Relaxed structures: CaIrSn

Hydrostatic pressure was applied to CaIrSn. The atoms and the lattice relaxed at each pressure.

CaIrSn (P4/nmm), relaxed in AM05 (VASP):
{"group": "P4/nmm", "origin": 2, "cell": {"a": 4.377, "c": 7.071}, "sites": [["Ca", "2c", 0.25, 0.25, 0.6931], ["Ir", "2a", 0.25, 0.75, 0], ["Sn", "2c", 0.25, 0.25, 0.2162]]}

CaIrSn (P4/nmm), relaxed in MS-B86bl (VASP):
{"group": "P4/nmm", "origin": 2, "cell": {"a": 4.412, "c": 7.204}, "sites": [["Ca", "2c", 0.25, 0.25, 0.692], ["Ir", "2a", 0.25, 0.75, 0], ["Sn", "2c", 0.25, 0.25, 0.2111]]}

CaIrSn (P4/nmm), relaxed in rev-vdW-DF2 (CP2K):
{"group": "P4/nmm", "origin": 2, "cell": {"a": 4.468, "c": 7.064}, "sites": [["Ca", "2c", 0.25, 0.25, 0.6978], ["Ir", "2a", 0.25, 0.75, 0], ["Sn", "2c", 0.25, 0.25, 0.2242]]}

CaIrSn (P4/nmm), at 1.5 GPa, relaxed in r2SCAN (our DFT code):
{"group": "P4/nmm", "origin": 2, "cell": {"a": 4.4, "c": 7.025}, "sites": [["Ca", "2c", 0.25, 0.25, 0.6927], ["Ir", "2a", 0.25, 0.75, 0], ["Sn", "2c", 0.25, 0.25, 0.2175]]}

CaIrSn (P4/nmm), at 1.5 GPa, relaxed in PBEsol (our DFT code):
{"group": "P4/nmm", "origin": 2, "cell": {"a": 4.356, "c": 6.987}, "sites": [["Ca", "2c", 0.25, 0.25, 0.6914], ["Ir", "2a", 0.25, 0.75, 0], ["Sn", "2c", 0.25, 0.25, 0.2206]]}

CaIrSn (P4/nmm), at 1.5 GPa, relaxed in AM05 (VASP):
{"group": "P4/nmm", "origin": 2, "cell": {"a": 4.353, "c": 7.006}, "sites": [["Ca", "2c", 0.25, 0.25, 0.6913], ["Ir", "2a", 0.25, 0.75, 0], ["Sn", "2c", 0.25, 0.25, 0.2188]]}

CaIrSn (P4/nmm), at 1.5 GPa, relaxed in r2SCAN+SOC (our DFT code):
{"group": "P4/nmm", "origin": 2, "cell": {"a": 4.396, "c": 7.032}, "sites": [["Ca", "2c", 0.25, 0.25, 0.6926], ["Ir", "2a", 0.25, 0.75, 0], ["Sn", "2c", 0.25, 0.25, 0.218]]}

CaIrSn (P4/nmm), at 1.5 GPa, relaxed in HSE06 (our DFT code):
{"group": "P4/nmm", "origin": 2, "cell": {"a": 4.383, "c": 7.066}, "sites": [["Ca", "2c", 0.25, 0.25, 0.6903], ["Ir", "2a", 0.25, 0.75, 0], ["Sn", "2c", 0.25, 0.25, 0.2146]]}

CaIrSn (P4/nmm), at 3 GPa, relaxed in r2SCAN (our DFT code):
{"group": "P4/nmm", "origin": 2, "cell": {"a": 4.378, "c": 6.97}, "sites": [["Ca", "2c", 0.25, 0.25, 0.6914], ["Ir", "2a", 0.25, 0.75, 0], ["Sn", "2c", 0.25, 0.25, 0.2196]]}

CaIrSn (P4/nmm), at 3 GPa, relaxed in PBEsol (our DFT code):
{"group": "P4/nmm", "origin": 2, "cell": {"a": 4.333, "c": 6.934}, "sites": [["Ca", "2c", 0.25, 0.25, 0.6902], ["Ir", "2a", 0.25, 0.75, 0], ["Sn", "2c", 0.25, 0.25, 0.2229]]}

CaIrSn (P4/nmm), at 3 GPa, relaxed in AM05 (VASP):
{"group": "P4/nmm", "origin": 2, "cell": {"a": 4.33, "c": 6.952}, "sites": [["Ca", "2c", 0.25, 0.25, 0.69], ["Ir", "2a", 0.25, 0.75, 0], ["Sn", "2c", 0.25, 0.25, 0.2211]]}

CaIrSn (P4/nmm), at 3 GPa, relaxed in r2SCAN+SOC (our DFT code):
{"group": "P4/nmm", "origin": 2, "cell": {"a": 4.373, "c": 6.979}, "sites": [["Ca", "2c", 0.25, 0.25, 0.6912], ["Ir", "2a", 0.25, 0.75, 0], ["Sn", "2c", 0.25, 0.25, 0.2202]]}

CaIrSn (P4/nmm), at 3 GPa, relaxed in HSE06 (our DFT code):
{"group": "P4/nmm", "origin": 2, "cell": {"a": 4.362, "c": 7.008}, "sites": [["Ca", "2c", 0.25, 0.25, 0.689], ["Ir", "2a", 0.25, 0.75, 0], ["Sn", "2c", 0.25, 0.25, 0.2168]]}

CaIrSn (P4/nmm), at 4.5 GPa, relaxed in r2SCAN (our DFT code):
{"group": "P4/nmm", "origin": 2, "cell": {"a": 4.356, "c": 6.923}, "sites": [["Ca", "2c", 0.25, 0.25, 0.6902], ["Ir", "2a", 0.25, 0.75, 0], ["Sn", "2c", 0.25, 0.25, 0.2215]]}

CaIrSn (P4/nmm), at 4.5 GPa, relaxed in PBEsol (our DFT code):
{"group": "P4/nmm", "origin": 2, "cell": {"a": 4.312, "c": 6.89}, "sites": [["Ca", "2c", 0.25, 0.25, 0.6891], ["Ir", "2a", 0.25, 0.75, 0], ["Sn", "2c", 0.25, 0.25, 0.2248]]}

CaIrSn (P4/nmm), at 4.5 GPa, relaxed in AM05 (VASP):
{"group": "P4/nmm", "origin": 2, "cell": {"a": 4.309, "c": 6.906}, "sites": [["Ca", "2c", 0.25, 0.25, 0.6889], ["Ir", "2a", 0.25, 0.75, 0], ["Sn", "2c", 0.25, 0.25, 0.2231]]}

CaIrSn (P4/nmm), at 4.5 GPa, relaxed in r2SCAN+SOC (our DFT code):
{"group": "P4/nmm", "origin": 2, "cell": {"a": 4.351, "c": 6.932}, "sites": [["Ca", "2c", 0.25, 0.25, 0.6901], ["Ir", "2a", 0.25, 0.75, 0], ["Sn", "2c", 0.25, 0.25, 0.2221]]}

CaIrSn (P4/nmm), at 4.5 GPa, relaxed in HSE06 (our DFT code):
{"group": "P4/nmm", "origin": 2, "cell": {"a": 4.341, "c": 6.957}, "sites": [["Ca", "2c", 0.25, 0.25, 0.6879], ["Ir", "2a", 0.25, 0.75, 0], ["Sn", "2c", 0.25, 0.25, 0.2188]]}

CaIrSn (P4/nmm), at 6 GPa, relaxed in r2SCAN (our DFT code):
{"group": "P4/nmm", "origin": 2, "cell": {"a": 4.336, "c": 6.882}, "sites": [["Ca", "2c", 0.25, 0.25, 0.6892], ["Ir", "2a", 0.25, 0.75, 0], ["Sn", "2c", 0.25, 0.25, 0.2232]]}

CaIrSn (P4/nmm), at 6 GPa, relaxed in PBEsol (our DFT code):
{"group": "P4/nmm", "origin": 2, "cell": {"a": 4.291, "c": 6.85}, "sites": [["Ca", "2c", 0.25, 0.25, 0.6882], ["Ir", "2a", 0.25, 0.75, 0], ["Sn", "2c", 0.25, 0.25, 0.2266]]}

CaIrSn (P4/nmm), at 6 GPa, relaxed in AM05 (VASP):
{"group": "P4/nmm", "origin": 2, "cell": {"a": 4.289, "c": 6.865}, "sites": [["Ca", "2c", 0.25, 0.25, 0.688], ["Ir", "2a", 0.25, 0.75, 0], ["Sn", "2c", 0.25, 0.25, 0.2249]]}

CaIrSn (P4/nmm), at 6 GPa, relaxed in r2SCAN+SOC (our DFT code):
{"group": "P4/nmm", "origin": 2, "cell": {"a": 4.331, "c": 6.891}, "sites": [["Ca", "2c", 0.25, 0.25, 0.6892], ["Ir", "2a", 0.25, 0.75, 0], ["Sn", "2c", 0.25, 0.25, 0.2238]]}

CaIrSn (P4/nmm), at 6 GPa, relaxed in SCAN+rVV10 (VASP):
{"group": "P4/nmm", "origin": 2, "cell": {"a": 4.3, "c": 6.844}, "sites": [["Ca", "2c", 0.25, 0.25, 0.691], ["Ir", "2a", 0.25, 0.75, 0], ["Sn", "2c", 0.25, 0.25, 0.2235]]}

CaIrSn (P4/nmm), at 6 GPa, relaxed in MS-B86bl (VASP):
{"group": "P4/nmm", "origin": 2, "cell": {"a": 4.324, "c": 6.972}, "sites": [["Ca", "2c", 0.25, 0.25, 0.6861], ["Ir", "2a", 0.25, 0.75, 0], ["Sn", "2c", 0.25, 0.25, 0.2194]]}

CaIrSn (P4/nmm), at 6 GPa, relaxed in HSE06 (our DFT code):
{"group": "P4/nmm", "origin": 2, "cell": {"a": 4.322, "c": 6.914}, "sites": [["Ca", "2c", 0.25, 0.25, 0.6871], ["Ir", "2a", 0.25, 0.75, 0], ["Sn", "2c", 0.25, 0.25, 0.2206]]}

CaIrSn (P4/nmm), at 6 GPa, relaxed in rev-vdW-DF2 (CP2K):
{"group": "P4/nmm", "origin": 2, "cell": {"a": 4.366, "c": 6.869}, "sites": [["Ca", "2c", 0.25, 0.25, 0.6931], ["Ir", "2a", 0.25, 0.75, 0], ["Sn", "2c", 0.25, 0.25, 0.2325]]}
